Computed properties of Ag3CuIn2Sn2 (Pm)

The starting structure is that of Ag3Sn (Pmmn), with 1/6 of the Ag replaced by Cu and 1/3 of the Ag replaced by In in one ordered arrangement.

Method
PBE: plane-wave DFT (GPAW), gave the structure
PET-OMat-S: machine-learned potential, relaxed for itself

Computing times, on virtual CPUs of a shared server
Method | k-points | One run
PBE (GPAW) | 6×8×6 | 2.3 min on 8 CPUs
PET-OMat-S | n/a | under 1 s on 1 CPU
One run is the wall time to compute the 8-atom cell from scratch, at fixed geometry with those k-points, plus any analysis of its bands, orbitals and charges, which differs between methods.

The density of states is a broadened average over interpolated bands, and can be 20% or more from the value at the Fermi level itself. The k-mesh alone can make changes of about 3% in the density of states, so its trend here is hardly resolved.

Structure
The crystal is monoclinic (Pm). Its primitive cell in POSCAR format:
Ag3CuIn2Sn2
1.0
-6.7503 0 -0.0485
0 -4.4055 0
0.0909 0 5.7653
Cu Ag In Sn
1 3 2 2
Direct
0.7425 0 0.5236
0.291 0.5 0.0352
0.1923 0 0.7336
0.7718 0.5 0.2326
0.9064 0.5 0.7421
0.0786 0 0.25
0.5966 0 0.9681
0.4207 0.5 0.5148

Stability
At 0 K, PET-OMat-S finds almost no stiffness against one strain. In PBE it is unstable against its elements.

Properties
Formation energy (eV/atom): PBE gives 0.032, PET-OMat-S gives 0.023
Volume per atom (Å³): PBE gives 21.43, PET-OMat-S gives 21.54
Density of states at E_F (states/eV per atom): PBE gives 0.39

It has no band gap in PBE.